Relaxed structures: HfO2

In HfO2, one Hf atom in 8 was replaced by In or Lu. All runs used one cell of 24 atoms, in which the atoms and the lattice relaxed.

In substituting for Hf in HfO2 (P42/nmc), 1 in 8, spin-polarized, relaxed in PBE (VASP):
{"group": "I-4m2", "cell": {"a": 7.236, "c": 10.482}, "sites": [["Hf", "2b", 0, 0, 0.5], ["Hf", "4f", 0, 0.5, 0.0029], ["Hf", "8h", 0.2491, 0.2509, 0.75], ["In", "2a", 0, 0, 0], ["O", "8i", 0, 0.2426, 0.6539], ["O", "8i", 0, 0.2492, 0.4059], ["O", "8i", 0, 0.2571, 0.8987], ["O", "8i", 0, 0.262, 0.1573]]}

Lu substituting for Hf in HfO2 (P42/nmc), 1 in 8, relaxed in PBE (VASP) (doubtful):
{"group": "I-4m2", "cell": {"a": 7.25, "c": 10.42}, "sites": [["Hf", "2b", 0, 0, 0.5], ["Hf", "4f", 0, 0.5, 0.0023], ["Hf", "8h", 0.2481, 0.2519, 0.75], ["Lu", "2a", 0, 0, 0], ["O", "8i", 0, 0.2275, 0.6512], ["O", "8i", 0, 0.2476, 0.1536], ["O", "8i", 0, 0.2558, 0.4033], ["O", "8i", 0, 0.269, 0.8924]]}
